Relaxed structures: MoSi2

One point defect at a time was put into MoSi2: Si vacancy; Mo vacancy. The perfect cell has 27 atoms. Its lattice was held, and the atoms relaxed.

A neutral Si vacancy in MoSi2 (I4/mmm), 27-atom cell, relaxed in PBEsol (VASP):
{"group": "I4mm", "cell": {"a": 9.575, "c": 7.824}, "sites": [["Mo", "2a", 0, 0, 0.0091], ["Mo", "8c", 0.1708, 0.1708, 0.497], ["Mo", "8d", 0, 0.3342, 0.9998], ["Si", "2a", 0, 0, 0.3477], ["Si", "8c", 0.1644, 0.1644, 0.8323], ["Si", "8c", 0.1663, 0.1663, 0.1676], ["Si", "8d", 0, 0.3259, 0.664], ["Si", "8d", 0, 0.3338, 0.3338]]}

A neutral Mo vacancy in MoSi2 (I4/mmm), 27-atom cell, relaxed in PBEsol (VASP):
{"group": "I4/mmm", "cell": {"a": 9.575, "c": 7.824}, "sites": [["Mo", "8h", 0.1659, 0.1659, 0.5], ["Mo", "8i", 0, 0.3345, 0], ["Si", "4e", 0, 0, 0.3386], ["Si", "16m", 0.1646, 0.1646, 0.161], ["Si", "16n", 0, 0.3322, 0.3333]]}
